Relaxed structures: HfMoFe2Sb2

Biaxial strain was applied to HfMoFe2Sb2 in the (0001) plane. Positive strain is tensile. Indices refer to the conventional cell of the ordered crystal (R3m). On the cubic axes of the simpler crystal in which Mo and Hf aren't told apart, (0001) is of the type {111}. The atoms and the rest of the lattice relaxed, so that the only stress is the imposed one.

HfMoFe2Sb2 (R3m), +0.5% biaxial strain in the (0001) plane, relaxed in PBEsol (VASP):
{"group": "R3m", "cell": {"a": 4.208, "c": 20.251}, "sites": [["Fe", "3a", 0, 0, 0.1184], ["Fe", "3a", 0, 0, 0.6289], ["Hf", "3a", 0, 0, 0.4996], ["Mo", "3a", 0, 0, 0.0014], ["Sb", "3a", 0, 0, 0.2511], ["Sb", "3a", 0, 0, 0.7506]]}

HfMoFe2Sb2 (R3m), +1% biaxial strain in the (0001) plane, relaxed in PBEsol (VASP):
{"group": "R3m", "cell": {"a": 4.229, "c": 20.16}, "sites": [["Fe", "3a", 0, 0, 0.1182], ["Fe", "3a", 0, 0, 0.6288], ["Hf", "3a", 0, 0, 0.4995], ["Mo", "3a", 0, 0, 0.0013], ["Sb", "3a", 0, 0, 0.2513], ["Sb", "3a", 0, 0, 0.7509]]}

HfMoFe2Sb2 (R3m), +1.5% biaxial strain in the (0001) plane, relaxed in PBEsol (VASP):
{"group": "R3m", "cell": {"a": 4.25, "c": 20.072}, "sites": [["Fe", "3a", 0, 0, 0.3714], ["Fe", "3a", 0, 0, 0.882], ["Hf", "3a", 0, 0, 0.5006], ["Mo", "3a", 0, 0, 0.9988], ["Sb", "3a", 0, 0, 0.2488], ["Sb", "3a", 0, 0, 0.7485]]}

HfMoFe2Sb2 (R3m), +1.5% biaxial strain in the (0001) plane, other dimensions held, relaxed in PBEsol (VASP):
{"group": "R3m", "cell": {"a": 4.25, "c": 20.344}, "sites": [["Fe", "3a", 0, 0, 0.3711], ["Fe", "3a", 0, 0, 0.8821], ["Hf", "3a", 0, 0, 0.5006], ["Mo", "3a", 0, 0, 0.9984], ["Sb", "3a", 0, 0, 0.2493], ["Sb", "3a", 0, 0, 0.7486]]}
